Computed properties of ZrSnTe10 (Amm2)

ZrSnTe10 was built from ZrTe5 (Cmcm) by replacing 50% of the Zr by Sn in an ordered pattern.

How was it computed?
We optimised the atoms and lattice with plane-wave r2SCAN+rVV10 in VASP, keeping the symmetry. We then ran BEEF-vdW (VASP) on the result. For comparison we relaxed it with rev-vdW-DF2 (VASP).

Computing times, on virtual CPUs of a shared Intel Xeon server
Method | k-points | One run
r2SCAN+rVV10 (VASP) | 8×8×2 | 4 min on 16 CPUs
rev-vdW-DF2 (VASP) | 8×8×2 | 2.7 min on 8 CPUs
BEEF-vdW (VASP) | 8×8×2 | 5.8 min on 2 CPUs
HSE06 (VASP) | 4×4×1 | 5.4 min on 16 CPUs
sX-LDA (VASP) | 4×4×1 | 9.1 min on 16 CPUs
One run is the wall time to compute the 12-atom cell from scratch, at fixed geometry with those k-points, plus any analysis of its bands, orbitals and charges, which differs between methods.

A machine-learned potential finds that this structure, once disturbed, distorts and gains at least 23 meV per atom. BEEF-vdW is a GGA with nonlocal correlation for dispersion forces, fitted with surface chemistry in mind. The density of states is a broadened average over interpolated bands, and can be 20% or more from the value at the Fermi level itself.

Where are the atoms?
data_ZrSnTe10
_symmetry_space_group_name_H-M 'Amm2'
_symmetry_Int_Tables_number 38
_cell_length_a 14.108
_cell_length_b 3.944
_cell_length_c 15.037
_cell_angle_alpha 90
_cell_angle_beta 90
_cell_angle_gamma 90
loop_
_atom_site_label
_atom_site_fract_x
_atom_site_fract_y
_atom_site_fract_z
Sn1 0.5 0 0.1866
Zr1 0 0 0.8219
Te1 0.5 0 0.8348
Te2 0 0 0.1716
Te3 0.3019 0 0.2996
Te4 0.1816 0 0.7162
Te5 0.0996 0 0.4331
Te6 0.4033 0 0.5436

What does the calculation predict?
Formation energy (eV/atom): r2SCAN+rVV10 gives −0.228, rev-vdW-DF2 gives −0.192
Volume per atom (Å³): r2SCAN+rVV10 gives 34.86, rev-vdW-DF2 gives 34.29
Density of states within 0.4 eV of E_F (states/eV per atom): r2SCAN+rVV10 gives 0.35, rev-vdW-DF2 gives 0.43, BEEF-vdW gives 0.40

It has no band gap in r2SCAN+rVV10, and the states at the Fermi level are mainly Te p.